Crystal record: ZrMoSi4 (Cmme)

ZrMoSi4 was modelled from WMoSi4 (Cmme; itself made from WSi2 by substitution) by replacing W by Zr.

VASP relaxed the cell in r2SCAN, with PBE PAW potentials (Si, Zr_sv, Mo_sv), a 450 eV cutoff, Gaussian smearing of 0.1 eV. A copy was also relaxed with PBE (GPAW), the machine-learned potential PET-OMAD-S and PBEsol (VASP).

Computing times, on virtual CPUs of a shared server
Method | k-points | One run
r2SCAN (VASP) | 8×8×4 | not given
r2SCAN (GPAW) | 8×8×4 | 6.2 min on 8 CPUs
PBE (GPAW) | 8×8×4 | 2 min on 6 CPUs
PBEsol (VASP) | 8×8×4 | not given
LAK (VASP) | 8×8×4 | not given
PET-OMAD-S | n/a | under 1 s on 1 CPU
One run is the wall time to compute the 12-atom cell from scratch, at fixed geometry with those k-points, plus any analysis of its bands, orbitals and charges, which differs between methods.

The density of states is a broadened average over interpolated bands, and can be 20% or more from the value at the Fermi level itself.

Property | Method and value
Formation energy (eV/atom) | r2SCAN gives −0.342, PBE gives −0.397, PET-OMAD-S gives −0.507, PBEsol gives −0.499
Volume per atom (Å³) | r2SCAN gives 14.98, PBE gives 15.14, PET-OMAD-S gives 14.74, PBEsol gives 14.75
Bulk modulus (GPa) | PET-OMAD-S gives 153
Density of states within 0.4 eV of E_F (states/eV per atom) | r2SCAN gives 0.25, PBE gives 0.30, PBEsol gives 0.29

It has no band gap in r2SCAN, and the states at the Fermi level are mainly Zr d, Si p and Mo d.

At 0 K, PET-OMAD-S finds it unstable, with imaginary vibration in a supercell of 48 atoms (down to 34i cm⁻¹).

The crystal is orthorhombic, Cmme (No. 67), with a = 4.643 Å, b = 8.156 Å, c = 9.494 Å. Its sites are Si 8m (0, 0.083, 0.652), 8m (0, 0.085, 0.119); Mo 4g (0, 3/4, 0.117); Zr 4g (0, 1/4, 0.382).